Relaxed structures: MgCd3S4

In MgCd3S4, every Cd atom was replaced by Zn or Hg. Each began in the structure of MgCd3S4, and the atoms and the lattice relaxed within its symmetry.

MgZn3S4 (R3m), relaxed in HSE06 (VASP):
{"group": "R3m", "cell": {"a": 3.872, "c": 38.041}, "sites": [["Mg", "3a", 0, 0, 0.75], ["S", "3a", 0, 0, 0.1882], ["S", "3a", 0, 0, 0.4397], ["S", "3a", 0, 0, 0.6855], ["S", "3a", 0, 0, 0.9367], ["Zn", "3a", 0, 0, 0.25], ["Zn", "3a", 0, 0, 0.5015], ["Zn", "3a", 0, 0, 0.9984]]}

MgZn3S4 (R3m), relaxed in r2SCAN (VASP):
{"group": "R3m", "cell": {"a": 3.852, "c": 37.865}, "sites": [["Mg", "3a", 0, 0, 0.7499], ["S", "3a", 0, 0, 0.1884], ["S", "3a", 0, 0, 0.44], ["S", "3a", 0, 0, 0.6853], ["S", "3a", 0, 0, 0.9366], ["Zn", "3a", 0, 0, 0.25], ["Zn", "3a", 0, 0, 0.5016], ["Zn", "3a", 0, 0, 0.9982]]}

MgHg3S4 (R3m), relaxed in HSE06 (VASP):
{"group": "R3m", "cell": {"a": 4.151, "c": 40.498}, "sites": [["Hg", "3a", 0, 0, 0.0018], ["Hg", "3a", 0, 0, 0.25], ["Hg", "3a", 0, 0, 0.4977], ["Mg", "3a", 0, 0, 0.7508], ["S", "3a", 0, 0, 0.1867], ["S", "3a", 0, 0, 0.4343], ["S", "3a", 0, 0, 0.6902], ["S", "3a", 0, 0, 0.9385]]}

MgHg3S4 (R3m), relaxed in PBEsol (VASP):
{"group": "R3m", "cell": {"a": 4.133, "c": 40.145}, "sites": [["Hg", "3a", 0, 0, 0.0018], ["Hg", "3a", 0, 0, 0.2501], ["Hg", "3a", 0, 0, 0.4978], ["Mg", "3a", 0, 0, 0.751], ["S", "3a", 0, 0, 0.1867], ["S", "3a", 0, 0, 0.4342], ["S", "3a", 0, 0, 0.6899], ["S", "3a", 0, 0, 0.9385]]}

MgHg3S4 (R3m), held on the lattice of MgCd3S4, relaxed in HSE06 (VASP):
{"group": "R3m", "cell": {"a": 4.124, "c": 40.402}, "sites": [["Hg", "3a", 0, 0, 0.5025], ["Hg", "3a", 0, 0, 0.7501], ["Hg", "3a", 0, 0, 0.9983], ["Mg", "3a", 0, 0, 0.2492], ["S", "3a", 0, 0, 0.0614], ["S", "3a", 0, 0, 0.3096], ["S", "3a", 0, 0, 0.5657], ["S", "3a", 0, 0, 0.8133]]}

MgHg3S4 (R3m), held on the lattice of MgCd3S4, relaxed in PBEsol (VASP):
{"group": "R3m", "cell": {"a": 4.095, "c": 40.025}, "sites": [["Hg", "3a", 0, 0, 0.0017], ["Hg", "3a", 0, 0, 0.2499], ["Hg", "3a", 0, 0, 0.4976], ["Mg", "3a", 0, 0, 0.751], ["S", "3a", 0, 0, 0.1867], ["S", "3a", 0, 0, 0.4342], ["S", "3a", 0, 0, 0.6902], ["S", "3a", 0, 0, 0.9386]]}

MgHg3S4 (R3m), held on the lattice of MgCd3S4, relaxed in r2SCAN (VASP):
{"group": "R3m", "cell": {"a": 4.12, "c": 40.367}, "sites": [["Hg", "3a", 0, 0, 0.0018], ["Hg", "3a", 0, 0, 0.2498], ["Hg", "3a", 0, 0, 0.4973], ["Mg", "3a", 0, 0, 0.7509], ["S", "3a", 0, 0, 0.1867], ["S", "3a", 0, 0, 0.434], ["S", "3a", 0, 0, 0.6907], ["S", "3a", 0, 0, 0.9388]]}
